Relaxed structures: Y4Pd3Ge

One point defect at a time was put into Y4Pd3Ge: Y vacancy (next to 4 Ge and 3 Pd); H interstitial. The perfect cell has 32 atoms. Its lattice was held, and the atoms relaxed.

A neutral Y vacancy (next to 4 Ge and 3 Pd) in Y4Pd3Ge (Pmm2), 32-atom cell, relaxed in r2SCAN:
{"group": "Fmm2", "cell": {"a": 8.68, "b": 15.599, "c": 21.421}, "sites": [["Ge", "16e", 0.2485, 0.124, 0.4711], ["Pd", "4a", 0, 0, 0.1372], ["Pd", "4a", 0, 0, 0.6467], ["Pd", "8b", 0.25, 0.25, 0.2211], ["Pd", "8c", 0, 0.1241, 0.89], ["Pd", "8c", 0, 0.1258, 0.392], ["Pd", "8c", 0, 0.2497, 0.6374], ["Pd", "8d", 0.2452, 0, 0.2244], ["Y", "4a", 0, 0, 0.9994], ["Y", "8b", 0.25, 0.25, 0.3594], ["Y", "8c", 0, 0.1238, 0.751], ["Y", "8c", 0, 0.1248, 0.2502], ["Y", "8c", 0, 0.2486, 0.499], ["Y", "8d", 0.2407, 0, 0.3641], ["Y", "16e", 0.2474, 0.1235, 0.6103]]}

A neutral Y vacancy (next to 4 Ge and 3 Pd) in Y4Pd3Ge (Pmm2), 32-atom cell, relaxed in PBEsol:
{"group": "Fmm2", "cell": {"a": 8.646, "b": 15.326, "c": 21.163}, "sites": [["Ge", "16e", 0.2462, 0.1224, 0.4707], ["Pd", "4a", 0, 0, 0.1377], ["Pd", "4a", 0, 0, 0.6458], ["Pd", "8b", 0.25, 0.25, 0.2216], ["Pd", "8c", 0, 0.1239, 0.891], ["Pd", "8c", 0, 0.1253, 0.3926], ["Pd", "8c", 0, 0.2497, 0.1379], ["Pd", "8d", 0.246, 0, 0.224], ["Y", "4a", 0, 0, 0.0003], ["Y", "8b", 0.25, 0.25, 0.359], ["Y", "8c", 0, 0.1242, 0.7508], ["Y", "8c", 0, 0.1249, 0.2499], ["Y", "8c", 0, 0.2494, 0.4997], ["Y", "8d", 0.2421, 0, 0.362], ["Y", "16e", 0.2471, 0.1237, 0.6107]]}

A neutral H interstitial in Y4Pd3Ge (Pmm2), 32-atom cell, relaxed in r2SCAN:
{"group": "Fmm2", "cell": {"a": 8.68, "b": 15.599, "c": 21.421}, "sites": [["Ge", "8b", 0.25, 0.25, 0.0982], ["Ge", "8d", 0.2448, 0, 0.594], ["H", "4a", 0, 0, 0.1862], ["Pd", "4a", 0, 0, 0.0148], ["Pd", "4a", 0, 0, 0.5149], ["Pd", "8c", 0, 0.1216, 0.7632], ["Pd", "8c", 0, 0.1319, 0.2666], ["Pd", "8c", 0, 0.2497, 0.0162], ["Pd", "16e", 0.25, 0.1246, 0.8478], ["Y", "4a", 0, 0, 0.3778], ["Y", "4a", 0, 0, 0.8739], ["Y", "8b", 0.25, 0.25, 0.2371], ["Y", "8c", 0, 0.1218, 0.1255], ["Y", "8c", 0, 0.1248, 0.6258], ["Y", "8c", 0, 0.2484, 0.8759], ["Y", "8d", 0.2368, 0, 0.2349], ["Y", "16e", 0.2497, 0.1258, 0.986]]}

A neutral H interstitial in Y4Pd3Ge (Pmm2), 32-atom cell, relaxed in PBEsol:
{"group": "Fmm2", "cell": {"a": 8.646, "b": 15.326, "c": 21.163}, "sites": [["Ge", "8b", 0.25, 0.25, 0.0972], ["Ge", "8d", 0.2459, 0, 0.594], ["H", "4a", 0, 0, 0.1869], ["Pd", "4a", 0, 0, 0.0154], ["Pd", "4a", 0, 0, 0.5156], ["Pd", "8c", 0, 0.122, 0.7638], ["Pd", "8c", 0, 0.1314, 0.2666], ["Pd", "8c", 0, 0.25, 0.5166], ["Pd", "16e", 0.2499, 0.1246, 0.8479], ["Y", "4a", 0, 0, 0.3772], ["Y", "4a", 0, 0, 0.8738], ["Y", "8b", 0.25, 0.25, 0.2371], ["Y", "8c", 0, 0.1224, 0.1261], ["Y", "8c", 0, 0.1247, 0.6264], ["Y", "8c", 0, 0.2487, 0.8755], ["Y", "8d", 0.2384, 0, 0.2352], ["Y", "16e", 0.2495, 0.1256, 0.985]]}
